Monoclinic Ca3Sn5GeP6 from first principles

This crystal was modelled from CaGe2P2 (R-3m) by replacing 83.3% of the Ge by Sn in an ordered pattern.

Structure relaxed by r2SCAN+rVV10 in the program VASP. Relaxed separately: rev-vdW-DF2 (VASP).

Computing times, on virtual CPUs of a shared Intel Xeon server
Method | k-points | One run
r2SCAN+rVV10 (VASP) | 6×6×4 | 6.2 min on 16 CPUs
rev-vdW-DF2 (VASP) | 6×6×4 | 3.1 min on 16 CPUs
HSE06 (VASP) | 6×6×4 | 97 min on 16 CPUs
One run is the wall time to compute the 15-atom cell from scratch, at fixed geometry with those k-points, plus any analysis of its bands, orbitals and charges, which differs between methods. HSE06 (VASP) takes its exact exchange from every second k-point along each axis.

The formation energy's elemental references include orthorhombic P. Optical values are for the mean permittivity over polarisations, from direct transitions, broadened by 0.1 eV or more, and lack excitons, local fields and phonons. They have a k-mesh of their own (8×8×6), which can leave them a few per cent off. In tests on known crystals, the index and extinction at 193 nm were typically 0.1 off, and at times 0.6. The density of states is a broadened average over interpolated bands, and can be 20% or more from the value at the Fermi level itself.

The crystal is monoclinic (Cm). Its primitive cell in POSCAR format:
Ca3Sn5GeP6
1.0
-0.0005 -6.9399 0.0006
-6.0099 -3.4704 -0.0006
2.0018 -1.1558 -8.5219
P Ca Sn Ge
6 3 5 1
Direct
0.0829 0.2504 0.7858
0.4051 0.6074 0.786
0.726 0.9282 0.786
0.5968 0.4004 0.2096
0.933 0.7365 0.2096
0.2609 0.0724 0.2088
0.9982 0.9993 0.9979
0.334 0.3351 0.9979
0.6694 0.6639 0.9993
0.2141 0.79 0.3681
0.5433 0.1192 0.3681
0.8747 0.4586 0.3682
0.7887 0.2111 0.6332
0.1222 0.5446 0.6332
0.4505 0.8828 0.6483

Property | r2SCAN+rVV10 | rev-vdW-DF2
Formation energy (eV/atom) | −0.581 | −0.560
Volume per atom (Å³) | 23.70 | 24.07
Reflectance at 589 nm (%) | 43.2 | 46.9
Refractive index at 589 nm | 4.33 | 4.83
Extinction coefficient at 193 nm | 2.19 | 2.01
Density of states within 0.4 eV of E_F (states/eV per atom) | 0.11 | 0.12

It has no band gap in r2SCAN+rVV10. It has none in HSE06 either.

Its r2SCAN+rVV10 energy of mixing from CaGe2P2 and CaSn2P2 in the R-3m structure is +5 meV/atom.